Magnetic moments of CsSc2CrF10 (Pmma)

The starting structure is that of CsSc3F10 (Pmma), with the Sc on one of its sites replaced by Cr.

VASP relaxed the atoms and the lattice in PBE+U, with PBE PAW potentials (F, Sc_sv, Cr_pv, Cs_sv), a 520 eV cutoff, Gaussian smearing of 0.05 eV, U = 3.7 eV on Cr d and 3×3×3 k-points along the computed cell's own vectors. r2SCAN was run once at that geometry, with no U, from the same starting spins. Its potential for Cr has the 3p shell in the core. The spins are collinear and spin–orbit coupling is left out, so no moment has an orbital part. An atom's moment is the part within a sphere round it, so the atoms' moments needn't add up to the cell's. In a test, such moments on V to Ni lay typically 0.2 to 0.4 μB from measured ordered moments. In a test, a search of spin orders like the one below ended with antiparallel spins for three in four known antiferromagnets, and with parallel ones for seven in eight ferromagnets.

Computing times, on virtual CPUs of a shared Intel Xeon server
Method | k-points | Work | Runs | Total CPU time
PBE+U (VASP) | 3×3×3 | 1 cell of 28 atoms, relaxed | 5 | 2 h
r2SCAN (VASP) | 3×3×3 | 1 cell of 28 atoms, fixed geometry | 1 | 60 min
A total includes any relaxation, mostly from another method's geometry, and further runs for band edges, spin states, other properties or references, whose cells and meshes can differ.

The PBE+U formation energy is against the pure elements, each relaxed by the same method but with no U on Cr. It includes the fitted corrections of Wang et al. (2021) that the Materials Project uses: −0.462 eV for each F and −1.999 eV for each Cr. In a test on known compounds, such values lay typically 0.05 eV per atom from measured enthalpies, and over 0.18 in one case of ten. It doesn't show whether the crystal is stable against other compounds.

The crystal is orthorhombic (Pmma). Its 28-atom cell in POSCAR format:
CsSc2CrF10
1.0
8.0952 0 0
0 7.5698 0
0 0 6.8449
F Sc Cr Cs
20 4 2 2
Direct
0.496 0.5 0.8267
0.996 0.5 0.1733
0.504 0.5 0.1733
0.004 0.5 0.8267
0.5 0 0
0 0 0
0.003 0.1892 0.6935
0.503 0.8108 0.3065
0.997 0.1892 0.3065
0.497 0.8108 0.6935
0.75 0.2759 0.9936
0.25 0.7241 0.0064
0.25 0.2759 0.0064
0.75 0.7241 0.9936
0.75 0 0.5047
0.25 0 0.4953
0.497 0.1892 0.6935
0.997 0.8108 0.3065
0.503 0.1892 0.3065
0.003 0.8108 0.6935
0.5 0.7327 0
0 0.2673 0
0.5 0.2673 0
0 0.7327 0
0.5 0 0.5
0 0 0.5
0.75 0.5 0.5036
0.25 0.5 0.4964

Spin moments in μB, in the same order of atoms:
PBE+U: 0.00 0.00 0.00 0.00 0.00 0.00 0.00 0.00 0.00 0.00 0.00 0.00 0.00 0.00 0.00 0.00 0.00 0.00 0.00 0.00 0.00 0.00 0.00 0.00 2.91 −2.91 0.00 0.00
r2SCAN: 0.00 0.00 0.00 0.00 0.00 0.00 −0.01 0.01 −0.01 0.01 0.00 0.00 0.00 0.00 0.00 0.00 0.01 −0.01 0.01 −0.01 0.00 0.00 0.00 0.00 2.87 −2.87 0.00 0.00

Net spin moment of the 28-atom cell: PBE+U gives 0.00 μB, r2SCAN gives 0.00 μB
Formation energy: PBE+U gives −3.783 eV/atom
Volume: PBE+U gives 14.98 Å³ per atom

In PBE+U the state given has antiparallel spins that cancel, and a gap at the computed k-points. Its spins started with sizes of 4 μB on Cr. The crystal was first relaxed from a start with parallel spins, and one other pattern of signs was then tried at that geometry. That lay 10 meV per atom of Cr below the first state, so it was relaxed in its turn and is the one given. The first had parallel spins, with a net moment of 6.00 μB for this cell. So small a difference leaves the true order open. The relaxation kept the symmetry of the atoms and their starting spins. Any distortions of under 0.02 Å were then averaged out.